Relaxed structures: Ti2VAu

In Ti2VAu, a fraction x of the Au atoms was replaced by Pd. Every composition used one cell of 16 atoms with 4 of these sites, and the atoms and the lattice relaxed.

Ti8V4PdAu3 (Cm), relaxed in PBEsol:
{"group": "Cm", "cell": {"a": 9.876, "b": 9.912, "c": 6.98, "beta": 134.89}, "sites": [["Au", "2a", 0.126, 0, 0.0065], ["Au", "4b", 0.1234, 0.2501, 0.504], ["Pd", "2a", 0.1277, 0.5, 0.0084], ["Ti", "2a", 0.0017, 0.5, 0.5116], ["Ti", "2a", 0.499, 0.5, 0.5068], ["Ti", "4b", 0.2483, 0.2512, 0.2556], ["Ti", "4b", 0.3729, 0.3755, 0.002], ["Ti", "4b", 0.3771, 0.1244, 0.0014], ["V", "2a", 0.2514, 0.5, 0.5063], ["V", "2a", 0.2558, 0, 0.5147], ["V", "4b", 0.4975, 0.2474, 0.7554]]}

Ti4V2PdAu (Pm), relaxed in r2SCAN:
{"group": "Pm", "cell": {"a": 4.956, "b": 4.99, "c": 4.971, "beta": 90.11}, "sites": [["Au", "1b", 0.9937, 0.5, 0.4951], ["Pd", "1a", 0.4951, 0, 0.9934], ["Ti", "1a", 0.74, 0, 0.4911], ["Ti", "1b", 0.4916, 0.5, 0.7456], ["Ti", "2c", 0.9975, 0.248, 0.9975], ["V", "1a", 0.2485, 0, 0.4904], ["V", "1b", 0.4907, 0.5, 0.244]]}

Ti4V2PdAu (Pm), relaxed in PBEsol:
{"group": "Pm", "cell": {"a": 4.92, "b": 4.946, "c": 4.934, "beta": 90.12}, "sites": [["Au", "1b", 0.9938, 0.5, 0.4951], ["Pd", "1a", 0.4952, 0, 0.9934], ["Ti", "1a", 0.7399, 0, 0.4912], ["Ti", "1b", 0.4917, 0.5, 0.7456], ["Ti", "2c", 0.9976, 0.2479, 0.9975], ["V", "1a", 0.2482, 0, 0.4905], ["V", "1b", 0.4907, 0.5, 0.2438]]}

Ti8V4Pd3Au (Cm), relaxed in PBEsol:
{"group": "Cm", "cell": {"a": 9.818, "b": 9.874, "c": 6.94, "beta": 134.9}, "sites": [["Au", "2a", 0.3751, 0, 0.5056], ["Pd", "2a", 0.3742, 0.5, 0.5049], ["Pd", "4b", 0.3755, 0.2501, 0.0061], ["Ti", "2a", 0.0002, 0.5, 0.2564], ["Ti", "2a", 0.4978, 0.5, 0.2555], ["Ti", "4b", 0.1233, 0.1256, 0.999], ["Ti", "4b", 0.1267, 0.3746, 0.0066], ["Ti", "4b", 0.2497, 0.251, 0.5083], ["V", "2a", 0.2462, 0, 0.755], ["V", "2a", 0.25, 0.5, 0.7553], ["V", "4b", 0.003, 0.2478, 0.509]]}

Ti2VPd (Ama2), relaxed in r2SCAN:
{"group": "Ama2", "cell": {"a": 4.976, "b": 6.984, "c": 6.967}, "sites": [["Pd", "4b", 0.25, 0.25, 0.7557], ["Ti", "4a", 0, 0, 0.0028], ["Ti", "4b", 0.25, 0.1253, 0.3827], ["V", "4b", 0.25, 0.3774, 0.1314]]}

Ti2VPd (Ama2), relaxed in PBEsol:
{"group": "Ama2", "cell": {"a": 4.93, "b": 6.932, "c": 6.916}, "sites": [["Pd", "4b", 0.25, 0.2499, 0.7443], ["Ti", "4a", 0, 0, 0.9971], ["Ti", "4b", 0.25, 0.3748, 0.1173], ["V", "4b", 0.25, 0.1229, 0.3685]]}
